Cubic Mn3BeSe4 from first principles

This crystal was built from BeSe (F-43m) by replacing 75% of the Be by Mn in an ordered pattern.

We optimised the atoms and lattice with plane-wave r2SCAN in VASP, keeping the symmetry. For comparison we relaxed it with the hybrid HSE06 (VASP), PBEsol (VASP) and the machine-learned potential SevenNet-l3i5.

Computing times, on virtual CPUs of a shared Intel Xeon server
Method | k-points | One run
r2SCAN (VASP) | 8×8×8 | not given
PBEsol (VASP) | 8×8×8 | not given
HSE03 (VASP) | 4×4×4 | not given
HSE06 (VASP) | 3×3×3 | not given
SevenNet-l3i5 | n/a | under 1 s on 1 CPU
PBEsol+DMFT (w2dynamics) | 8×8×8 | 9 min on 8 CPUs
One run is the wall time to compute the 8-atom cell from scratch, at fixed geometry with those k-points, plus any analysis of its bands, orbitals and charges, which differs between methods. Semilocal runs correct the energies, forces and stresses of HSE06 (VASP) for a coarse k-mesh, and a single run's time leaves them out. DMFT's k-points and times are for primitive cells, which can have fewer atoms, and one run covers its bands and all the iterations of its loop.

The formation energy's elemental references include antiferromagnetic fcc Mn. The HSE06 k-mesh is coarse, which can put its gap about 0.05 eV off. Bulk Mn3BeSe4 was computed with parallel spins. At its relaxed geometry under PBEsol, the lower of two antiparallel starts ends about 230 meV per magnetic atom lower, so the moment, gap and stability given are not the ground state's.

Cubic, P-43m (No. 215), with a = 5.726 Å
Mn 3d (0, 0, 1/2)
Be 1b (1/2, 1/2, 1/2)
Se 4e (0.270, 0.270, 0.730)

Mn has 4 Se at 2.55 Å; Be has 4 Se at 2.28 Å.

Property | r2SCAN | HSE06 | PBEsol | SevenNet-l3i5
Band gap (eV) | 1.12 | 2.19 | 0.08 | n/a
Formation energy (eV/atom) | −0.874 | −0.973 | −0.313 | −0.482
Spin moment per atom (μB) | 1.87 | 1.87 | 1.87 | n/a
Volume per atom (Å³) | 23.46 | 23.74 | 22.59 | 23.90
Bulk modulus (GPa) | 61 | n/a | 60 | 65
Harmonic-mean electron mass (m_e) | n/a | 1.680 | n/a | n/a
Harmonic-mean hole mass (m_e) | n/a | 0.42 | n/a | n/a

In r2SCAN the valence edge is mainly Se p and Mn d; the conduction edge is mainly Mn d. Local-orbital PBEsol in the program GPAW disagrees on the harmonic-mean hole mass, giving 0.71 m_e. Dynamical mean-field theory (PBEsol+DMFT in w2dynamics; U = 6 eV and J = 0.76 eV on Mn d; a static U of 3 eV on Se p) describes the paramagnet at 600 K. Such results depend on U and J, and a gap is typically 0.6 eV off. The paramagnet is an insulator, whose gap is set by a wide band with few states. It has a gap of about 2.7 eV and unscreened d moments of up to 4.8 μB.

At 0 K, PBEsol finds no imaginary vibration at the zone centre. Its r2SCAN energy of mixing from BeSe and MnSe in the F-43m structure is +29 meV/atom.